Relaxed structures: Hf2P3I3

Biaxial strain was applied to Hf2P3I3 in the (001) plane. Positive strain is tensile. Indices refer to the conventional cell of the ordered crystal (Pm). The atoms and the rest of the lattice relaxed, so that the only stress is the imposed one.

Hf2P3I3 (Pm), -0.8% biaxial strain in the (001) plane, relaxed in PBE+D3(BJ) (VASP):
{"group": "Pm", "cell": {"a": 5.744, "b": 3.764, "c": 9.19, "beta": 97.16}, "sites": [["Hf", "1a", 0.6808, 0, 0.7946], ["Hf", "1b", 0.2921, 0.5, 0.2047], ["I", "1a", 0.2402, 0, 0.9452], ["I", "1b", 0.7637, 0.5, 0.0662], ["I", "1b", 0.9457, 0.5, 0.6275], ["P", "1a", 0.1219, 0, 0.3439], ["P", "1a", 0.5029, 0, 0.356], ["P", "1b", 0.4527, 0.5, 0.662]]}

Hf2P3I3 (Pm), +0.8% biaxial strain in the (001) plane, relaxed in PBE+D3(BJ) (VASP):
{"group": "Pm", "cell": {"a": 5.838, "b": 3.825, "c": 9.068, "beta": 96.92}, "sites": [["Hf", "1a", 0.6694, 0, 0.7899], ["Hf", "1b", 0.2974, 0.5, 0.2063], ["I", "1a", 0.2477, 0, 0.9469], ["I", "1b", 0.7693, 0.5, 0.0645], ["I", "1b", 0.9425, 0.5, 0.6293], ["P", "1a", 0.1261, 0, 0.3427], ["P", "1a", 0.5002, 0, 0.3593], ["P", "1b", 0.4473, 0.5, 0.6611]]}

Hf2P3I3 (Pm), +1.6% biaxial strain in the (001) plane, relaxed in PBE+D3(BJ) (VASP):
{"group": "Pm", "cell": {"a": 5.884, "b": 3.855, "c": 9.006, "beta": 96.84}, "sites": [["Hf", "1a", 0.6637, 0, 0.7872], ["Hf", "1b", 0.3003, 0.5, 0.2073], ["I", "1a", 0.2516, 0, 0.9478], ["I", "1b", 0.7719, 0.5, 0.0634], ["I", "1b", 0.9405, 0.5, 0.6302], ["P", "1a", 0.1284, 0, 0.3421], ["P", "1a", 0.4992, 0, 0.3613], ["P", "1b", 0.4443, 0.5, 0.6607]]}

Hf2P3I3 (Pm), +1.6% biaxial strain in the (001) plane, other dimensions held, relaxed in PBE+D3(BJ) (VASP):
{"group": "Pm", "cell": {"a": 5.884, "b": 3.855, "c": 9.132, "beta": 97.16}, "sites": [["Hf", "1a", 0.6643, 0, 0.7894], ["Hf", "1b", 0.2991, 0.5, 0.2061], ["I", "1a", 0.2508, 0, 0.9485], ["I", "1b", 0.7716, 0.5, 0.0627], ["I", "1b", 0.9399, 0.5, 0.6327], ["P", "1a", 0.1292, 0, 0.3405], ["P", "1a", 0.5, 0, 0.3574], ["P", "1b", 0.4451, 0.5, 0.6627]]}
